Relaxed structures: Ti2CdPb

Biaxial strain was applied to Ti2CdPb in the (001) plane. Positive strain is tensile. Indices refer to the conventional cell of the ordered crystal (Pmmm). On the tetragonal axes of the simpler crystal in which Cd and Pb aren't told apart, (001) is of the type {100}. The atoms and the rest of the lattice relaxed, so that the only stress is the imposed one.

Ti2CdPb (Pmmm), -1.5% biaxial strain in the (001) plane, relaxed in PBE:
{"group": "Pmmm", "cell": {"a": 3.038, "b": 4.173, "c": 6.159}, "sites": [["Cd", "1a", 0, 0, 0], ["Pb", "1c", 0, 0, 0.5], ["Ti", "2t", 0.5, 0.5, 0.2406]]}

Ti2CdPb (Pmmm), -0.75% biaxial strain in the (001) plane, relaxed in PBE:
{"group": "Pmmm", "cell": {"a": 3.061, "b": 4.204, "c": 6.122}, "sites": [["Cd", "1a", 0, 0, 0], ["Pb", "1c", 0, 0, 0.5], ["Ti", "2t", 0.5, 0.5, 0.2405]]}

Ti2CdPb (Pmmm), +0.75% biaxial strain in the (001) plane, relaxed in PBE:
{"group": "Pmmm", "cell": {"a": 3.107, "b": 4.268, "c": 6.056}, "sites": [["Cd", "1a", 0, 0, 0], ["Pb", "1c", 0, 0, 0.5], ["Ti", "2t", 0.5, 0.5, 0.2404]]}

Ti2CdPb (Pmmm), +1.5% biaxial strain in the (001) plane, relaxed in PBE:
{"group": "Pmmm", "cell": {"a": 3.131, "b": 4.3, "c": 6.027}, "sites": [["Cd", "1a", 0, 0, 0], ["Pb", "1c", 0, 0, 0.5], ["Ti", "2t", 0.5, 0.5, 0.2405]]}

Ti2CdPb (Pmmm), +1.5% biaxial strain in the (001) plane, other dimensions held, relaxed in PBE:
{"group": "Pmmm", "cell": {"a": 3.131, "b": 4.3, "c": 6.088}, "sites": [["Cd", "1a", 0, 0, 0], ["Pb", "1c", 0, 0, 0.5], ["Ti", "2t", 0.5, 0.5, 0.2398]]}
